Relaxed structures: Zn2STe

One point defect at a time was put into Zn2STe: Te-on-S antisite; Zn vacancy (next to 3 S and 1 Te); H interstitial. The perfect cell has 36 atoms. Its lattice was held, and the atoms relaxed.

A neutral Te-on-S antisite in Zn2STe (P3m1), 36-atom cell, relaxed in PBEsol (Quantum ESPRESSO):
{"group": "R3m", "cell": {"a": 12.108, "c": 19.932}, "sites": [["S", "3a", 0, 0, 0.3192], ["S", "3a", 0, 0, 0.9859], ["S", "18c", 0.0002, 0.3365, 0.6518], ["Te", "3a", 0, 0, 0.6517], ["Te", "9b", 0.107, 0.5535, 0.4907], ["Te", "9b", 0.1083, 0.5541, 0.1519], ["Te", "9b", 0.1105, 0.5552, 0.8211], ["Zn", "3a", 0, 0, 0.1018], ["Zn", "3a", 0, 0, 0.4357], ["Zn", "3a", 0, 0, 0.7799], ["Zn", "9b", 0.0919, 0.5459, 0.2828], ["Zn", "9b", 0.1106, 0.5553, 0.6216], ["Zn", "9b", 0.1106, 0.2213, 0.286], ["Zn", "18c", 0.0001, 0.3351, 0.4338]]}

A neutral Zn vacancy (next to 3 S and 1 Te) in Zn2STe (P3m1), 36-atom cell, relaxed in PBEsol (Quantum ESPRESSO):
{"group": "R3m", "cell": {"a": 12.108, "c": 19.932}, "sites": [["S", "9b", 0.2173, 0.4347, 0.4282], ["S", "9b", 0.2202, 0.1101, 0.4307], ["S", "9b", 0.222, 0.4439, 0.7609], ["Te", "3a", 0, 0, 0.2653], ["Te", "3a", 0, 0, 0.6149], ["Te", "3a", 0, 0, 0.9296], ["Te", "18c", 0.0008, 0.3336, 0.2663], ["Zn", "3a", 0, 0, 0.0632], ["Zn", "3a", 0, 0, 0.3991], ["Zn", "9b", 0.2081, 0.1041, 0.5461], ["Zn", "9b", 0.2203, 0.4406, 0.5407], ["Zn", "9b", 0.2219, 0.4439, 0.8758], ["Zn", "18c", 0.0028, 0.3401, 0.067]]}

A neutral H interstitial in Zn2STe (P3m1), 36-atom cell, relaxed in PBEsol (Quantum ESPRESSO):
37
Lattice="-6.644 3.4952 6.0538 6.644 6.9903 0 -6.644 3.4952 -6.0538" pbc="T T T"
Zn -6.825 4.644 -4.029
S -2.557 4.659 -3.998
Te 0.851 9.283 -3.968
Te 0.8 5.775 -2.057
S -2.461 1.308 -2.041
Zn -9.778 5.821 -1.969
Te -5.76 5.771 -1.977
Zn -3.102 5.896 -1.929
Zn -6.867 8.087 -1.93
S -2.551 8.142 -1.935
Zn -0.297 8.102 -1.948
H 2.677 6.967 -0.161
Zn -3.12 2.408 0.004
Te 0.883 2.353 0.021
S 4.223 4.512 -0.012
Zn -6.892 4.593 0.022
Zn -0.22 4.701 0.041
Zn -9.767 9.262 0.026
Te -5.733 9.283 0.038
Te 0.873 9.274 0.037
Zn -6.794 11.615 0.029
S -2.542 11.614 0.025
S -2.515 4.702 0.053
Zn -3.072 9.174 0.077
Zn 3.242 6.283 1.245
S -2.465 1.31 2.032
Zn -9.792 5.844 1.995
Te -5.752 5.799 2.005
Zn -6.916 8.098 1.988
Te 0.836 5.792 2.106
Zn -3.098 5.905 2.055
Zn -0.271 8.117 2.053
S -2.544 8.195 2.149
Zn -6.819 4.676 4.048
S -2.518 4.643 4.062
Te 0.873 9.313 4.05
Zn -3.287 9.585 4.457
